Relaxed structures: HfAgZn

One point defect at a time was put into HfAgZn: Zn vacancy; Hf vacancy; H interstitial. The perfect cell has 27 atoms. Its lattice was held, and the atoms relaxed.

HfAgZn (I4mm), relaxed in PBEsol (VASP):
{"group": "I4mm", "cell": {"a": 3.052, "c": 10.969}, "sites": [["Ag", "2a", 0, 0, 0.6864], ["Hf", "2a", 0, 0, 0.0009], ["Zn", "2a", 0, 0, 0.333]]}

A neutral Zn vacancy in HfAgZn (I4mm), 27-atom cell, relaxed in PBEsol (VASP):
{"group": "I4mm", "cell": {"a": 9.157, "c": 10.969}, "sites": [["Ag", "2a", 0, 0, 0.6664], ["Ag", "8c", 0.1665, 0.1665, 0.1977], ["Ag", "8d", 0, 0.3224, 0.6818], ["Hf", "2a", 0, 0, 0.018], ["Hf", "8c", 0.1681, 0.1681, 0.4876], ["Hf", "8d", 0, 0.3321, 0.0084], ["Zn", "8c", 0.1555, 0.1555, 0.8353], ["Zn", "8d", 0, 0.3484, 0.3302]]}

A neutral Hf vacancy in HfAgZn (I4mm), 27-atom cell, relaxed in PBEsol (VASP):
{"group": "I4mm", "cell": {"a": 9.157, "c": 10.969}, "sites": [["Ag", "2a", 0, 0, 0.6984], ["Ag", "8c", 0.1587, 0.1587, 0.1822], ["Ag", "8d", 0, 0.339, 0.685], ["Hf", "8c", 0.1677, 0.1677, 0.5069], ["Hf", "8d", 0, 0.3231, 0.9975], ["Zn", "2a", 0, 0, 0.3422], ["Zn", "8c", 0.1745, 0.1745, 0.8272], ["Zn", "8d", 0, 0.332, 0.3363]]}

A neutral H interstitial in HfAgZn (I4mm), 27-atom cell, relaxed in PBEsol (VASP):
{"group": "I4mm", "cell": {"a": 9.157, "c": 10.969}, "sites": [["Ag", "2a", 0, 0, 0.0334], ["Ag", "8c", 0.166, 0.166, 0.5168], ["Ag", "8d", 0, 0.3347, 0.0203], ["H", "2a", 0, 0, 0.843], ["Hf", "2a", 0, 0, 0.327], ["Hf", "8c", 0.1665, 0.1665, 0.835], ["Hf", "8d", 0, 0.3335, 0.3338], ["Zn", "2a", 0, 0, 0.6573], ["Zn", "8c", 0.1714, 0.1714, 0.1657], ["Zn", "8d", 0, 0.331, 0.6668]]}
